WTe2F (R-3m)

This crystal was built from CrTe2F (R-3m) by replacing Cr by W.

How was it computed?
PBEsol: plane-wave DFT (VASP), gave the structure
HSE06: hybrid DFT (VASP), at the PBEsol geometry
PET-OMat-S: machine-learned potential, relaxed for itself
r2SCAN: meta-GGA DFT (VASP), relaxed for itself

Computing times, on virtual CPUs of a shared AMD EPYC server
Method | k-points | One run
PBEsol (VASP) | 11×11×11 | 2.6 min on 2 CPUs
MS-B86bl (VASP) | 11×11×11 | 6.6 min on 2 CPUs
r2SCAN (VASP) | 11×11×11 | 2.6 min on 8 CPUs
HSE06 (VASP) | 10×10×10 | 46 min on 16 CPUs
PET-OMat-S | n/a | under 1 s on 1 CPU
One run is the wall time to compute the 4-atom cell from scratch, at fixed geometry with those k-points, plus any analysis of its bands, orbitals and charges, which differs between methods. HSE06 (VASP) takes its exact exchange from every second k-point along each axis.

The cell's proportions changed by 33% as it relaxed. A machine-learned potential finds that this structure, once disturbed, distorts and gains at least 10 meV per atom. The Fermi velocity is from interpolated bands, which at times puts it 10 to 20% too low. HSE06 tends to make a metal's bands too wide and its moments too large, so a GGA is often nearer to measurement. The density of states is a broadened average over interpolated bands, and can be 20% or more from the value at the Fermi level itself.

Where are the atoms?
The crystal is trigonal (R-3m). Its primitive cell in JSON:
{"lattice_angstrom": [[-3.5058, 0.0, 0.0], [1.7529, -3.0361, 0.0], [1.7529, 1.012, 8.3794]], "species": ["F", "W", "Te", "Te"], "fractional": [[0.0, 0.5, 0.5], [0.0, 0.0, 0.0], [0.8126, 0.4063, 0.2189], [0.1874, 0.5937, 0.7811]]}

What does the calculation predict?
Property | Method and value
Formation energy (eV/atom) | PBEsol gives −0.286, r2SCAN gives −0.246
Volume per atom (Å³) | PBEsol gives 22.30, PET-OMat-S gives 23.01, r2SCAN gives 23.23
Density of states at E_F (states/eV per atom) | PBEsol gives 0.53, HSE06 gives 0.39, r2SCAN gives 0.50
Mean Fermi velocity (10⁵ m/s) | PBEsol gives 4.2, HSE06 gives 5.4, r2SCAN gives 4.5

It has no band gap in PBEsol, and the states at the Fermi level are mainly W d and Te p. It has none in HSE06 either.

What is known of its stability?
At 0 K, PET-OMat-S finds it unstable against strain.